Relaxed structures: In4NAs3

In In4NAs3, one In atom in 16 (site 2 of 4) was replaced by Al or Pb. All runs used one cell of 32 atoms, in which the atoms and the lattice relaxed.

In4NAs3 (P21), relaxed in HSE12:
{"group": "P2_1", "cell": {"a": 7.103, "b": 7.092, "c": 7.118, "beta": 90.55}, "sites": [["As", "2a", 0.1298, 0.1171, 0.8652], ["As", "2a", 0.1636, 0.362, 0.4073], ["As", "2a", 0.3673, 0.657, 0.8945], ["In", "2a", 0.1636, 0.6927, 0.5915], ["In", "2a", 0.1909, 0.8526, 0.1484], ["In", "2a", 0.3166, 0.3458, 0.0734], ["In", "2a", 0.3959, 0.1289, 0.5702], ["N", "2a", 0.3592, 0.8438, 0.4145]]}

Al substituting for In (site 2 of 4) in In4NAs3 (P21), 1 in 16, relaxed in r2SCAN:
32
Lattice="-0.0001 -7.1272 -7.1699 0.0579 6.9813 -7.0246 7.1279 0.1017 7.0688" pbc="T T T"
As 0.743 -1.224 -9.703
In 2.931 -1.386 -8.305
As 4.305 0.921 -8.212
As 1.002 -4.439 -8.033
As 0.991 2.653 -7.999
As 6.205 -0.883 -6.245
As 2.959 -2.654 -5.971
In 4.274 2.172 -5.917
In 1.138 -6.2 -5.794
As 3.019 4.542 -5.834
In 1.074 0.938 -5.745
In 0.558 -2.504 -4.893
In 0.587 4.554 -4.801
N 3.058 -6.278 -4.592
N 2.985 1.062 -4.561
As 6.496 2.342 -4.546
In 4.105 -0.954 -4.328
In 3.037 2.668 -2.854
In 3.08 -4.43 -2.831
As 0.797 -1.086 -2.679
N 4.187 4.836 -2.694
N 4.196 -2.418 -2.564
In 6.65 1.114 -2.248
In 6.084 4.656 -1.424
In 6.063 -2.453 -1.299
In 2.911 -1.313 -1.184
As 4.251 1.038 -1.209
As 6.064 -0.81 0.981
In 4.253 2.065 1.199
As 6.404 2.468 2.598
Al 3.942 -0.901 2.814
In 6.624 1.198 4.863

Al substituting for In (site 2 of 4) in In4NAs3 (P21), 1 in 16, relaxed in PBEsol:
32
Lattice="0.0051 -6.9818 -7.1262 0.0464 6.8671 -7.0099 7.1289 0.0772 7.043" pbc="T T T"
As 0.72 -1.235 -9.638
In 2.908 -1.34 -8.248
As 4.311 0.924 -8.182
As 1.065 -4.289 -7.954
As 1.051 2.654 -7.946
As 6.144 -0.815 -6.247
As 2.956 -2.586 -5.928
In 4.289 2.156 -5.895
In 1.202 -6.094 -5.801
In 1.131 0.9 -5.757
As 3.012 4.493 -5.808
In 0.535 -2.451 -4.901
In 0.563 4.502 -4.827
N 3.076 -6.109 -4.522
N 2.999 1.056 -4.528
As 6.509 2.238 -4.534
In 4.119 -0.914 -4.27
In 3.062 -4.393 -2.879
In 3.032 2.655 -2.874
As 0.763 -1.103 -2.657
N 4.155 4.727 -2.687
N 4.171 -2.401 -2.569
In 6.657 1.095 -2.193
In 6.021 4.529 -1.398
In 5.993 -2.45 -1.27
In 2.878 -1.314 -1.183
As 4.233 1.014 -1.219
As 6.007 -0.775 0.966
In 4.278 2.037 1.174
As 6.434 2.368 2.564
Al 3.962 -0.862 2.849
In 6.649 1.182 4.872

Al substituting for In (site 2 of 4) in In4NAs3 (P21), 1 in 16, relaxed in HSE12:
32
Lattice="0.0095 -7.0883 -7.134 0.06 6.9542 -7.0004 7.0921 0.0921 7.0329" pbc="T T T"
As 0.758 -1.218 -9.675
In 2.926 -1.387 -8.269
As 4.291 0.916 -8.185
As 1.011 -4.409 -7.997
As 0.994 2.655 -7.965
As 6.179 -0.872 -6.228
As 2.949 -2.643 -5.947
In 4.259 2.155 -5.896
In 1.137 -6.156 -5.76
As 3.015 4.522 -5.823
In 1.075 0.944 -5.714
In 0.554 -2.488 -4.877
In 0.587 4.535 -4.806
N 3.04 -6.232 -4.566
N 2.976 1.061 -4.542
As 6.467 2.33 -4.529
In 4.085 -0.95 -4.315
In 3.073 -4.401 -2.802
In 3.031 2.643 -2.84
As 0.799 -1.081 -2.667
N 4.166 4.797 -2.681
N 4.181 -2.406 -2.559
In 6.634 1.1 -2.242
In 6.056 4.64 -1.435
In 6.043 -2.435 -1.312
In 2.909 -1.306 -1.183
As 4.244 1.03 -1.201
As 6.047 -0.802 0.957
In 4.233 2.047 1.198
As 6.375 2.452 2.583
Al 3.9 -0.897 2.816
In 6.592 1.182 4.837

Al substituting for In (site 2 of 4) in In4NAs3 (P21), 1 in 16, relaxed in HSE06:
32
Lattice="0.0095 -7.0997 -7.1522 0.0605 6.9634 -7.0163 7.1107 0.0935 7.0496" pbc="T T T"
As 0.757 -1.221 -9.697
In 2.931 -1.39 -8.288
As 4.306 0.915 -8.204
As 1.023 -4.408 -8.009
As 1.005 2.664 -7.98
As 6.189 -0.866 -6.248
As 2.958 -2.649 -5.961
In 4.272 2.157 -5.91
In 1.146 -6.17 -5.776
As 3.022 4.529 -5.832
In 1.083 0.942 -5.731
In 0.552 -2.493 -4.897
In 0.584 4.543 -4.821
N 3.052 -6.243 -4.575
N 2.986 1.061 -4.552
As 6.487 2.327 -4.54
In 4.094 -0.951 -4.322
In 3.04 2.652 -2.851
In 3.083 -4.414 -2.818
As 0.799 -1.085 -2.678
N 4.176 4.807 -2.69
N 4.189 -2.411 -2.567
In 6.653 1.106 -2.239
In 6.069 4.646 -1.438
In 6.053 -2.439 -1.315
In 2.91 -1.315 -1.186
As 4.251 1.029 -1.207
As 6.052 -0.799 0.959
In 4.247 2.046 1.198
As 6.394 2.451 2.59
Al 3.913 -0.896 2.824
In 6.616 1.189 4.857

Pb substituting for In (site 2 of 4) in In4NAs3 (P21), 1 in 16, relaxed in r2SCAN:
32
Lattice="0.1412 -7.1238 -7.1335 0.0625 7.262 -7.2714 7.0101 -0.1088 7.0996" pbc="T T T"
As 0.946 -1.02 -9.941
In 3.077 -1.359 -8.458
As 4.3 1.079 -8.42
As 1.106 2.792 -8.152
As 1.082 -4.386 -8.124
As 6.238 -0.842 -6.336
As 2.905 -2.491 -6.094
In 4.205 2.282 -6.068
As 3.04 4.7 -6.107
In 1.118 1.065 -5.884
In 1.057 -5.971 -5.818
In 0.64 4.743 -5.044
In 0.566 -2.407 -4.855
N 2.919 -5.794 -4.687
N 2.991 1.136 -4.643
As 6.351 2.529 -4.617
In 4.122 -0.893 -4.413
In 3.096 -4.495 -2.883
In 3.098 2.537 -2.814
N 4.213 -2.48 -2.669
As 0.717 -1.149 -2.554
N 4.172 4.427 -2.471
In 6.633 1.076 -2.415
In 6.164 -2.572 -1.572
In 6.052 4.501 -1.414
In 2.962 -1.438 -1.213
As 4.291 0.882 -1.146
As 6.233 -0.948 0.668
In 4.117 2.325 1.081
As 6.338 2.407 2.507
Pb 4.213 -0.769 2.892
In 6.457 1.005 4.779

Pb substituting for In (site 2 of 4) in In4NAs3 (P21), 1 in 16, relaxed in PBEsol:
32
Lattice="0.1494 -7.0581 -7.1019 0.0819 7.1801 -7.2239 6.9493 -0.0952 7.0463" pbc="T T T"
As 0.945 -1.025 -9.928
In 3.046 -1.352 -8.43
As 4.285 1.059 -8.377
As 1.172 2.795 -8.067
As 1.149 -4.305 -8.037
As 6.148 -0.803 -6.356
As 2.892 -2.471 -6.077
As 3.071 4.671 -6.051
In 4.185 2.252 -6.042
In 1.13 1.012 -5.853
In 1.069 -5.944 -5.785
In 0.643 4.69 -5.078
In 0.548 -2.367 -4.859
N 2.921 -5.767 -4.663
N 2.981 1.105 -4.608
As 6.321 2.496 -4.593
In 4.11 -0.883 -4.373
In 3.072 -4.44 -2.903
In 3.073 2.508 -2.825
N 4.181 -2.46 -2.684
As 0.698 -1.16 -2.534
N 4.138 4.394 -2.505
In 6.617 1.083 -2.38
In 6.117 -2.564 -1.596
In 5.986 4.424 -1.402
In 2.933 -1.442 -1.209
As 4.273 0.86 -1.139
As 6.12 -0.902 0.601
In 4.102 2.298 1.066
As 6.303 2.378 2.497
Pb 4.225 -0.737 2.929
In 6.433 1.027 4.79

Pb substituting for In (site 2 of 4) in In4NAs3 (P21), 1 in 16, relaxed in HSE06:
32
Lattice="0.1604 -7.0939 -7.104 0.0566 7.2651 -7.2752 6.9854 -0.1375 7.0801" pbc="T T T"
As 0.965 -0.993 -9.926
In 3.093 -1.346 -8.452
As 4.29 1.1 -8.409
As 1.101 -4.343 -8.081
As 1.124 2.827 -8.124
As 6.202 -0.829 -6.34
As 2.893 -2.509 -6.111
In 4.206 2.277 -6.05
As 3.029 4.693 -6.115
In 1.125 1.077 -5.868
In 1.067 -5.939 -5.778
In 0.62 4.76 -5.069
In 0.558 -2.382 -4.853
N 2.93 -5.775 -4.666
N 2.988 1.131 -4.638
As 6.34 2.523 -4.594
In 4.094 -0.899 -4.414
In 3.108 -4.486 -2.873
In 3.093 2.523 -2.809
N 4.205 -2.474 -2.674
As 0.725 -1.143 -2.542
N 4.154 4.411 -2.491
In 6.631 1.065 -2.394
In 6.153 -2.567 -1.587
In 6.025 4.478 -1.443
In 2.966 -1.447 -1.21
As 4.279 0.871 -1.156
As 6.208 -0.944 0.661
In 4.111 2.295 1.072
As 6.324 2.385 2.5
Pb 4.195 -0.776 2.88
In 6.434 0.974 4.768
